Tetragonal K2RbNbO4 from first principles

K2RbNbO4 was modelled from K2NaNbO4 (I-4) by replacing Na by Rb.

How was it computed?
The geometry is from PBEsol (our DFT code, 420 eV cutoff) under symmetry constraints. Single-point runs followed with the hybrid HSE06 (VASP) and the hybrid HISS+SOC (our DFT code). Values from the machine-learned potential MACE-MPA-0 follow a separate relaxation.

Computing times, on virtual CPUs of a shared Intel Xeon server
Method | k-points | One run
PBEsol (our DFT code) | 6×6×6 | 74 s on 1 CPU
r2SCAN (Quantum ESPRESSO) | 6×6×6 | not given
MVS (VASP) | 6×6×6 | not given
HISS+SOC (our DFT code) | 3×3×3 | 5.6 min on 2 CPUs
HSE06 (VASP) | 3×3×3 | not given
MACE-MPA-0 | n/a | under 1 s on 1 CPU
One run is the wall time to compute the 8-atom cell from scratch, at fixed geometry with those k-points, plus any analysis of its bands, orbitals and charges, which differs between methods.

HISS is a doubly range-separated hybrid on PBE, with exact exchange only at middle range.

Where are the atoms?
{"space_group": "I-4 (No. 82)", "abc_angstrom": [5.66, 5.66, 11.07], "angles": [90, 90, 90], "sites": [["O", "8g", 0.2, 0.3209, 0.3465], ["Rb", "2b", 0, 0, 0.5], ["K", "2a", 0, 0, 0], ["K", "2d", 0.5, 0, 0.25], ["Nb", "2c", 0, 0.5, 0.25]]}

Rb has 4 O at 2.73 Å; K has 4 O at 2.61 to 2.71 Å; Nb has 4 O at 1.86 Å.

What does the calculation predict?
Property | Method and value
Band gap (eV) | PBEsol gives 3.50, HSE06 gives 4.99, HISS+SOC gives 5.74
Formation energy (eV/atom) | PBEsol gives −2.187, MACE-MPA-0 gives −2.263
Volume per atom (Å³) | PBEsol gives 22.17, MACE-MPA-0 gives 23.33
Mean static permittivity | PBEsol gives 5.7
Bulk modulus (GPa) | PBEsol gives 33, MACE-MPA-0 gives 30
Harmonic-mean electron mass (m_e) | PBEsol gives 0.614
Mean electronic permittivity | PBEsol gives 2.60

In PBEsol the gap is indirect; the valence edge is mainly O p. r2SCAN in our DFT code has no result, as it relaxes the parent to another structure.

What is known of its stability?
At 0 K, PBEsol finds no imaginary vibration at the zone centre, though MACE-MPA-0 finds a vibration that is very soft or unstable.